Crystal record: Lu2S2BrI (Pmm2)

Lu2S2BrI was built from Sc2S2BrI (Pmm2) by replacing Sc by Lu.

Method
We optimised the atoms and lattice with plane-wave r2SCAN+D3(BJ) in our DFT code, keeping the symmetry. For comparison we relaxed it with the hybrid HSE06+D3(BJ) (our DFT code) and rVV10 (our DFT code).

Computing times, on virtual CPUs of a shared AMD EPYC server
Method | k-points | One run
r2SCAN+D3(BJ) (our DFT code) | 7×5×3 | 58 s on 1 CPU
r2SCAN+D3(BJ) (VASP) | 7×5×3 | not given
rVV10 (our DFT code) | 7×5×3 | 36 s on 1 CPU
r2SCAN+rVV10 (VASP) | 7×5×3 | not given
MVS (VASP) | 7×5×3 | not given
r2SCAN0 (VASP) | 4×3×2 | not given
HSE06+D3(BJ) (our DFT code) | 4×3×2 | 77 s on 1 CPU
One run is the wall time to compute the 6-atom cell from scratch, at fixed geometry with those k-points, plus any analysis of its bands, orbitals and charges, which differs between methods. Semilocal runs correct the energies, forces and stresses of HSE06+D3(BJ) (our DFT code) for a coarse k-mesh, and a single run's time leaves them out.

Spin-orbit coupling is left out of the properties listed below, though the crystal holds I. The formation energy's elemental references include the Br2 molecule, the I2 molecule and the S8 molecule. HSE06+D3(BJ) (our DFT code): In tests on layered crystals, this functional made a layer's own lattice about 1% too small, and put the layers about 3% too close. The HSE06+D3(BJ) k-mesh is coarse, which can put its gap about 0.05 eV off.

Properties
Property | Method and value
Band gap (eV) | r2SCAN+D3(BJ) gives 2.91, HSE06+D3(BJ) gives 3.39, rVV10 gives 2.40
Formation energy (eV/atom) | r2SCAN+D3(BJ) gives −2.278, HSE06+D3(BJ) gives −2.284, rVV10 gives −2.065
Volume per atom (Å³) | r2SCAN+D3(BJ) gives 30.01, HSE06+D3(BJ) gives 28.67, rVV10 gives 30.16
Bulk modulus (GPa) | HSE06+D3(BJ) gives 28, rVV10 gives 27

In r2SCAN+D3(BJ) the gap is direct; the valence edge is mainly I p and S p; the conduction edge is mainly Lu d. r2SCAN0 typically makes a semiconductor's gap 0.7 eV too wide. The hybrid r2SCAN0 in the program VASP disagrees on the band gap, giving 4.48 eV.

Stability
At 0 K, r2SCAN+D3(BJ) finds no imaginary vibration at the zone centre.

Structure
data_Lu2S2BrI
_symmetry_space_group_name_H-M 'Pmm2'
_symmetry_Int_Tables_number 25
_cell_length_a 3.993
_cell_length_b 5.247
_cell_length_c 8.595
_cell_angle_alpha 90
_cell_angle_beta 90
_cell_angle_gamma 90
loop_
_atom_site_label
_atom_site_fract_x
_atom_site_fract_y
_atom_site_fract_z
S1 0 0.5 0.034
S2 0.5 0 0.1981
Lu1 0 0 0.9897
Lu2 0.5 0.5 0.241
Br1 0.5 0 0.7684
I1 0 0.5 0.4948